Relaxed structures: MgCdZnSe3

In MgCdZnSe3, a fraction x of the Se atoms was replaced by Te. Every composition used one cell of 12 atoms with 6 of these sites, and the atoms and the lattice relaxed.

MgCdZnSe3 (Imm2), relaxed in AM05 (VASP):
{"group": "Imm2", "cell": {"a": 4.165, "b": 4.171, "c": 17.817}, "sites": [["Cd", "2a", 0, 0, 0.9969], ["Mg", "2a", 0, 0, 0.6712], ["Se", "2b", 0, 0.5, 0.2562], ["Se", "2b", 0, 0.5, 0.5873], ["Se", "2b", 0, 0.5, 0.9067], ["Zn", "2a", 0, 0, 0.3316]]}

MgCdZnSe3 (started in Imm2), relaxed in OFR2 (VASP):
{"group": "C2", "cell": {"a": 5.853, "b": 17.74, "c": 4.139, "beta": 134.92}, "sites": [["Cd", "2a", 0, 0.9971, 0], ["Mg", "2a", 0, 0.6714, 0], ["Se", "2b", 0, 0.0883, 0.5], ["Se", "2b", 0, 0.4064, 0.5], ["Se", "2b", 0, 0.7556, 0.5], ["Zn", "2a", 0, 0.3312, 0]]}

MgCdZnSe3 (Imm2), relaxed in r2SCAN+SOC (our DFT code):
{"group": "Imm2", "cell": {"a": 4.167, "b": 4.173, "c": 17.847}, "sites": [["Cd", "2a", 0, 0, 0.0029], ["Mg", "2a", 0, 0, 0.3286], ["Se", "2b", 0, 0.5, 0.0935], ["Se", "2b", 0, 0.5, 0.4119], ["Se", "2b", 0, 0.5, 0.7444], ["Zn", "2a", 0, 0, 0.6687]]}

MgCdZnTeSe2 (C2), relaxed in PBEsol (our DFT code):
{"group": "C2", "cell": {"a": 6.016, "b": 18.131, "c": 6.024, "beta": 90.13}, "sites": [["Cd", "4c", 0.2326, 0.7531, 0.7485], ["Mg", "4c", 0.2375, 0.5741, 0.2311], ["Se", "2a", 0, 0.6628, 0], ["Se", "2a", 0, 0.9923, 0], ["Se", "2b", 0, 0.4956, 0.5], ["Se", "2b", 0, 0.8451, 0.5], ["Te", "2a", 0, 0.3453, 0], ["Te", "2b", 0, 0.1606, 0.5], ["Zn", "4c", 0.2408, 0.9219, 0.2654]]}

MgCdZnTeSe2 (C2), relaxed in HSE06 (our DFT code):
{"group": "C2", "cell": {"a": 6.071, "b": 18.276, "c": 6.079, "beta": 90.1}, "sites": [["Cd", "4c", 0.2325, 0.2525, 0.2491], ["Mg", "4c", 0.2378, 0.0743, 0.7322], ["Se", "2a", 0, 0.3447, 0], ["Se", "2a", 0, 0.9967, 0], ["Se", "2b", 0, 0.1615, 0.5], ["Se", "2b", 0, 0.4939, 0.5], ["Te", "2a", 0, 0.66, 0], ["Te", "2b", 0, 0.8449, 0.5], ["Zn", "4c", 0.2405, 0.4223, 0.7653]]}

MgCdZnTe2Se (C2), relaxed in PBEsol (our DFT code):
{"group": "C2", "cell": {"a": 6.163, "b": 18.644, "c": 6.16, "beta": 90.03}, "sites": [["Cd", "4c", 0.2403, 0.2424, 0.2685], ["Mg", "4c", 0.2365, 0.9255, 0.2281], ["Se", "2a", 0, 0.0113, 0], ["Se", "2b", 0, 0.1537, 0.5], ["Te", "2a", 0, 0.3328, 0], ["Te", "2a", 0, 0.6575, 0], ["Te", "2b", 0, 0.5064, 0.5], ["Te", "2b", 0, 0.8373, 0.5], ["Zn", "4c", 0.2343, 0.0826, 0.7487]]}

MgCdZnTe2Se (C2), relaxed in AM05 (VASP):
{"group": "C2", "cell": {"a": 6.194, "b": 18.723, "c": 6.191, "beta": 90.02}, "sites": [["Cd", "4c", 0.2408, 0.7426, 0.7671], ["Mg", "4c", 0.2366, 0.4255, 0.7291], ["Se", "2a", 0, 0.6539, 0], ["Se", "2b", 0, 0.5108, 0.5], ["Te", "2a", 0, 0.0064, 0], ["Te", "2a", 0, 0.3372, 0], ["Te", "2b", 0, 0.1573, 0.5], ["Te", "2b", 0, 0.8332, 0.5], ["Zn", "4c", 0.234, 0.5825, 0.2486]]}

MgCdZnTe2Se (C2), relaxed in OFR2 (VASP):
{"group": "C2", "cell": {"a": 6.155, "b": 18.63, "c": 6.149, "beta": 90.07}, "sites": [["Cd", "4c", 0.2399, 0.2427, 0.2684], ["Mg", "4c", 0.2365, 0.9257, 0.229], ["Se", "2a", 0, 0.0103, 0], ["Se", "2b", 0, 0.1532, 0.5], ["Te", "2a", 0, 0.334, 0], ["Te", "2a", 0, 0.6574, 0], ["Te", "2b", 0, 0.5059, 0.5], ["Te", "2b", 0, 0.8381, 0.5], ["Zn", "4c", 0.2345, 0.0821, 0.7492]]}

MgCdZnTe2Se (C2), relaxed in r2SCAN+SOC (our DFT code):
{"group": "C2", "cell": {"a": 6.208, "b": 18.767, "c": 6.205, "beta": 90.08}, "sites": [["Cd", "4c", 0.2397, 0.2427, 0.2683], ["Mg", "4c", 0.2365, 0.9257, 0.2292], ["Se", "2a", 0, 0.0102, 0], ["Se", "2b", 0, 0.1534, 0.5], ["Te", "2a", 0, 0.3341, 0], ["Te", "2a", 0, 0.6574, 0], ["Te", "2b", 0, 0.506, 0.5], ["Te", "2b", 0, 0.838, 0.5], ["Zn", "4c", 0.2339, 0.0822, 0.749]]}

MgCdZnTe2Se (C2), relaxed in HSE06 (our DFT code):
{"group": "C2", "cell": {"a": 6.225, "b": 18.788, "c": 6.222, "beta": 90.05}, "sites": [["Cd", "4c", 0.2404, 0.2431, 0.2672], ["Mg", "4c", 0.237, 0.9253, 0.2299], ["Se", "2a", 0, 0.0094, 0], ["Se", "2b", 0, 0.1543, 0.5], ["Te", "2a", 0, 0.3342, 0], ["Te", "2a", 0, 0.6576, 0], ["Te", "2b", 0, 0.5055, 0.5], ["Te", "2b", 0, 0.8379, 0.5], ["Zn", "4c", 0.2335, 0.0821, 0.7488]]}

MgCdZnTe2Se (C2), relaxed in PBEsol+D3(BJ) (SIESTA):
{"group": "C2", "cell": {"a": 6.104, "b": 18.336, "c": 6.093, "beta": 90.04}, "sites": [["Cd", "4c", 0.2374, 0.2423, 0.2734], ["Mg", "4c", 0.2361, 0.9256, 0.2264], ["Se", "2a", 0, 0.0126, 0], ["Se", "2b", 0, 0.1518, 0.5], ["Te", "2a", 0, 0.3323, 0], ["Te", "2a", 0, 0.659, 0], ["Te", "2b", 0, 0.506, 0.5], ["Te", "2b", 0, 0.8377, 0.5], ["Zn", "4c", 0.2368, 0.0824, 0.7503]]}

Mg2Cd2Zn2Te5Se (C2), relaxed in PBEsol (our DFT code):
{"group": "C2", "cell": {"a": 6.241, "b": 18.839, "c": 6.238, "beta": 90.19}, "sites": [["Cd", "4c", 0.2497, 0.2533, 0.2438], ["Mg", "4c", 0.2366, 0.5745, 0.2665], ["Se", "2b", 0, 0.4922, 0.5], ["Te", "2a", 0, 0.3454, 0], ["Te", "2a", 0, 0.6619, 0], ["Te", "2a", 0, 0.9951, 0], ["Te", "2b", 0, 0.1643, 0.5], ["Te", "2b", 0, 0.8432, 0.5], ["Zn", "4c", 0.2429, 0.4212, 0.7401]]}

Mg2Cd2Zn2Te5Se (C2), relaxed in HSE06 (our DFT code):
{"group": "C2", "cell": {"a": 6.302, "b": 18.994, "c": 6.3, "beta": 90.16}, "sites": [["Cd", "4c", 0.2497, 0.2527, 0.2444], ["Mg", "4c", 0.2371, 0.5747, 0.2653], ["Se", "2b", 0, 0.4939, 0.5], ["Te", "2a", 0, 0.3449, 0], ["Te", "2a", 0, 0.6611, 0], ["Te", "2a", 0, 0.996, 0], ["Te", "2b", 0, 0.1631, 0.5], ["Te", "2b", 0, 0.843, 0.5], ["Zn", "4c", 0.2423, 0.4216, 0.74]]}

MgCdZnTe3 (started in Imm2), relaxed in AM05 (VASP):
{"group": "C2", "cell": {"a": 6.341, "b": 19.208, "c": 4.48, "beta": 134.94}, "sites": [["Cd", "2b", 0, 0.9964, 0.5], ["Mg", "2b", 0, 0.6704, 0.5], ["Te", "2a", 0, 0.0848, 0], ["Te", "2a", 0, 0.4083, 0], ["Te", "2a", 0, 0.7572, 0], ["Zn", "2b", 0, 0.3329, 0.5]]}

MgCdZnTe3 (Imm2), relaxed in OFR2 (VASP):
{"group": "Imm2", "cell": {"a": 4.448, "b": 4.459, "c": 19.078}, "sites": [["Cd", "2b", 0, 0.5, 0.0034], ["Mg", "2b", 0, 0.5, 0.3294], ["Te", "2a", 0, 0, 0.092], ["Te", "2a", 0, 0, 0.4143], ["Te", "2a", 0, 0, 0.7433], ["Zn", "2b", 0, 0.5, 0.6676]]}

MgCdZnTe3 (Imm2), relaxed in r2SCAN+SOC (our DFT code):
{"group": "Imm2", "cell": {"a": 4.493, "b": 4.502, "c": 19.263}, "sites": [["Cd", "2a", 0, 0, 0.0034], ["Mg", "2a", 0, 0, 0.3295], ["Te", "2b", 0, 0.5, 0.0918], ["Te", "2b", 0, 0.5, 0.4143], ["Te", "2b", 0, 0.5, 0.7435], ["Zn", "2a", 0, 0, 0.6675]]}

MgCdZnTe3 (started in Imm2), relaxed in PBEsol+D3(BJ) (SIESTA):
{"group": "C2", "cell": {"a": 6.232, "b": 18.848, "c": 4.403, "beta": 134.94}, "sites": [["Cd", "2a", 0, 0.9965, 0], ["Mg", "2a", 0, 0.6705, 0], ["Te", "2b", 0, 0.0845, 0.5], ["Te", "2b", 0, 0.4082, 0.5], ["Te", "2b", 0, 0.7576, 0.5], ["Zn", "2a", 0, 0.3327, 0]]}
